Li2MnV3O10 (Pm)

The starting structure is that of LiV2O5 (Pm), with the V on one of its sites replaced by Mn.

Method
VASP relaxed the atoms and the lattice in PBE+U, with PBE PAW potentials (Li_sv, O, V_pv, Mn_pv), a 520 eV cutoff, Gaussian smearing of 0.05 eV, U = 3.25 eV on V d, U = 3.9 eV on Mn d and 5×6×2 k-points along the computed cell's own vectors. r2SCAN was run once at that geometry, with no U, from the same starting spins. The spins are collinear and spin–orbit coupling is left out, so no moment has an orbital part. An atom's moment is the part within a sphere round it, so the atoms' moments needn't add up to the cell's. In a test, such moments on V to Ni lay typically 0.2 to 0.4 μB from measured ordered moments. In a test, a search of spin orders like the one below ended with antiparallel spins for three in four known antiferromagnets, and with parallel ones for seven in eight ferromagnets.

Computing times, on virtual CPUs of a shared Intel Xeon server
Method | k-points | Work | Runs | Total CPU time
PBE+U (VASP) | 5×6×2 | 1 cell of 16 atoms, relaxed | 4 | 46 min
r2SCAN (VASP) | 5×6×2 | 1 cell of 16 atoms, fixed geometry | 1 | 32 min
A total includes any relaxation, mostly from another method's geometry, and further runs for band edges, spin states, other properties or references, whose cells and meshes can differ.

The PBE+U formation energy is against the pure elements, each relaxed by the same method but with no U on V or Mn. It includes the fitted corrections of Wang et al. (2021) that the Materials Project uses: −0.687 eV for each O, −1.700 eV for each V and −1.668 eV for each Mn. In a test on known compounds, such values lay typically 0.05 eV per atom from measured enthalpies, and over 0.18 in one case of ten. It doesn't show whether the crystal is stable against other compounds.

Results
Property | Method and value
Net spin moment of the 16-atom cell | PBE+U gives 4.00 μB, r2SCAN gives 4.00 μB
Formation energy | PBE+U gives −2.224 eV/atom
Volume | PBE+U gives 12.55 Å³ per atom

In PBE+U the state given has parallel spins, and a gap at the computed k-points. Its spins started with sizes of 3 μB on V and 5 μB on Mn. The crystal was first relaxed from a start with parallel spins, and one other pattern of signs was then tried at that geometry. The first state is the one given. The other had antiparallel spins that don't cancel, with a net moment of 2.00 μB for this cell, and lay within 1 meV per atom of Mn or V of it, above or below. So small a difference leaves the true order open. The relaxation kept the symmetry of the atoms and their starting spins. Any distortions of under 0.02 Å were then averaged out.

Structure
The crystal is monoclinic, Pm (No. 6), with a = 4.808 Å, b = 3.593 Å, c = 11.625 Å, β = 91.0°. These and the sites are of the conventional cell, and the computed one has 16 atoms.

Element | Site | Position | Spin moment in PBE+U (μB) | Spin moment in r2SCAN (μB)
Li | 1a | 0.6566, 0, 0.3131 | 0.00 | 0.00
Li | 1b | 0.3945, 1/2, 0.8329 | 0.00 | 0.00
O | 1a | 0.5500, 0, 0.8688 | 0.01 | 0.12
O | 1b | 0.4641, 1/2, 0.3705 | −0.08 | −0.09
O | 1b | 0.3944, 1/2, 0.1096 | −0.01 | −0.02
O | 1a | 0.5837, 0, 0.6050 | −0.03 | −0.02
O | 1a | 0.9416, 0, 0.0644 | −0.03 | −0.01
O | 1b | 0.0350, 1/2, 0.5662 | −0.01 | −0.01
O | 1b | 0.0069, 1/2, 0.9207 | −0.05 | 0.00
O | 1a | 0.9806, 0, 0.4230 | 0.00 | 0.01
O | 1b | 0.9500, 1/2, 0.2446 | −0.04 | −0.05
O | 1a | 0.0361, 0, 0.7451 | −0.06 | −0.03
V | 1b | 0.1233, 1/2, 0.3984 | 1.01 | 0.92
V | 1b | 0.0577, 1/2, 0.0998 | 0.10 | 0.19
V | 1a | 0.9199, 0, 0.5993 | 0.10 | 0.11
Mn | 1a | 0.9057, 0, 0.8961 | 2.98 | 2.73